Cubic Zr4B3C from first principles

This crystal was built from HfC (Fm-3m) by replacing 75% of the C by B in an ordered pattern, then replacing Hf by Zr.

r2SCAN: meta-GGA DFT (VASP), gave the structure
PBEsol: plane-wave DFT (VASP), relaxed for itself
RPA@r2SCAN: random-phase approximation (VASP), at the r2SCAN geometry

Computing times, on virtual CPUs of a shared AMD EPYC server
Method | k-points | One run
r2SCAN (VASP) | 7×7×7 | not given
PBEsol (VASP) | 7×7×7 | not given
MS2 (GPAW) | 7×7×7 | 7 min on 2 CPUs
r2SCAN-L (VASP) | 7×7×7 | not given
HSE06 (VASP) | 8×8×8 | not given
RPA@r2SCAN (VASP) | n/a | not given
One run is the wall time to compute the 8-atom cell from scratch, at fixed geometry with those k-points, plus any analysis of its bands, orbitals and charges, which differs between methods. HSE06 (VASP) takes its exact exchange from every second k-point along each axis. The RPA's time for a cell covers about twenty starts of its program, on the primitive cell and several k-meshes, which count as one run.

The formation energy's elemental references include diamond-cubic C. The RPA's numerical error is about 5 meV per atom in a crystal with a clear gap and 15 in one without, or at times three times that, so it doesn't resolve smaller differences. Optical values are for the mean permittivity over polarisations, from direct transitions, broadened by 0.1 eV or more, and lack excitons, local fields and phonons. They have a k-mesh of their own (18×18×18), which can leave them a few per cent off. Free electrons have Gaussian fillings of 0.2 eV here, and an assumed damping of 0.1 eV. In tests on known metals, the reflectance of orange or red light was typically 5 points off, but up to 30 in coloured ones such as copper and gold. In tests on known crystals, the index and extinction at 193 nm were typically 0.1 off, and at times 0.6.

data_Zr4B3C
_symmetry_space_group_name_H-M 'Pm-3m'
_symmetry_Int_Tables_number 221
_cell_length_a 4.857
_cell_length_b 4.857
_cell_length_c 4.857
_cell_angle_alpha 90
_cell_angle_beta 90
_cell_angle_gamma 90
loop_
_atom_site_label
_atom_site_fract_x
_atom_site_fract_y
_atom_site_fract_z
B1 0 0 0.5
C1 0.5 0.5 0.5
Zr1 0 0.5 0.5
Zr2 0 0 0

Formation energy (eV/atom): r2SCAN gives −0.577, PBEsol gives −0.514, RPA@r2SCAN gives −0.547
Volume per atom (Å³): r2SCAN gives 14.32, PBEsol gives 13.91
Reflectance at 589 nm (%): r2SCAN gives 48.4, PBEsol gives 47.2
Refractive index at 589 nm: r2SCAN gives 1.99, PBEsol gives 2.45
Extinction coefficient at 193 nm: r2SCAN gives 2.12, PBEsol gives 2.00
Bulk modulus (GPa): PBEsol gives 184

It has no band gap in r2SCAN, and the states at the Fermi level are mainly Zr d and B p. It has none in HSE06 either.

At 0 K, the machine-learned potential PET-OMAD-S finds no imaginary vibration in a supercell of 64 atoms.